Crystal record: MgRuAl (Amm2)

MgRuAl was built from MgRuGa (Amm2) by replacing Ga by Al.

How was it computed?
Structure relaxed by r2SCAN in our DFT code. Relaxed separately: the hybrid HSE06 (our DFT code), PBEsol (our DFT code) and the machine-learned potential PET-MAD-S 1.6.

Computing times, on virtual CPUs of a shared AMD EPYC server
Method | k-points | One run
r2SCAN (our DFT code) | 11×9×11 | 87 s on 1 CPU
r2SCAN (VASP) | 11×9×11 | not given
PBEsol (our DFT code) | 11×9×11 | 59 s on 1 CPU
r2SCAN+D3(BJ)-ATM (our DFT code) | 11×9×11 | 52 s on 1 CPU
HSE06 (our DFT code) | 9×7×9 | 49 s on 6 CPUs
HISS (our DFT code) | 9×7×9 | 56 s on 6 CPUs
PET-MAD-S 1.6 | n/a | under 1 s on 1 CPU
One run is the wall time to compute the 6-atom cell from scratch, at fixed geometry with those k-points, plus any analysis of its bands, orbitals and charges, which differs between methods.

HSE06 tends to make a metal's bands too wide and its moments too large, so a GGA is often nearer to measurement. The density of states is a broadened average over interpolated bands, and can be 20% or more from the value at the Fermi level itself.

What does the calculation predict?
Property | Method and value
Formation energy (eV/atom) | r2SCAN gives −0.330, HSE06 gives −0.401, PBEsol gives −0.259, PET-MAD-S 1.6 gives −0.327
Volume per atom (Å³) | r2SCAN gives 14.86, HSE06 gives 14.75, PBEsol gives 14.77, PET-MAD-S 1.6 gives 14.89
Bulk modulus (GPa) | PBEsol gives 129, PET-MAD-S 1.6 gives 117
Density of states at E_F (states/eV per atom) | r2SCAN gives 0.35, HSE06 gives 0.28, PBEsol gives 0.40
Shear modulus (GPa) | PBEsol gives 61, PET-MAD-S 1.6 gives 56
Debye temperature from elasticity (K) | PBEsol gives 441, PET-MAD-S 1.6 gives 425
Highest phonon at Γ (cm⁻¹) | HSE06 gives 442, PBEsol gives 433, PET-MAD-S 1.6 gives 423

It has no band gap in r2SCAN, and the states at the Fermi level are mainly Ru d. It has none in HSE06 or HISS either.

What is known of its stability?
At 0 K, PBEsol finds no imaginary vibration at the zone centre.

Where are the atoms?
{"space_group": "Amm2 (No. 38)", "abc_angstrom": [4.249, 3.213, 13.057], "angles": [90, 90, 90], "sites": [["Mg", "2a", 0, 0, 0.9993], ["Mg", "2b", 0.5, 0, 0.8143], ["Al", "2a", 0, 0, 0.3244], ["Al", "2b", 0.5, 0, 0.1309], ["Ru", "2a", 0, 0, 0.6722], ["Ru", "2b", 0.5, 0, 0.4758]]}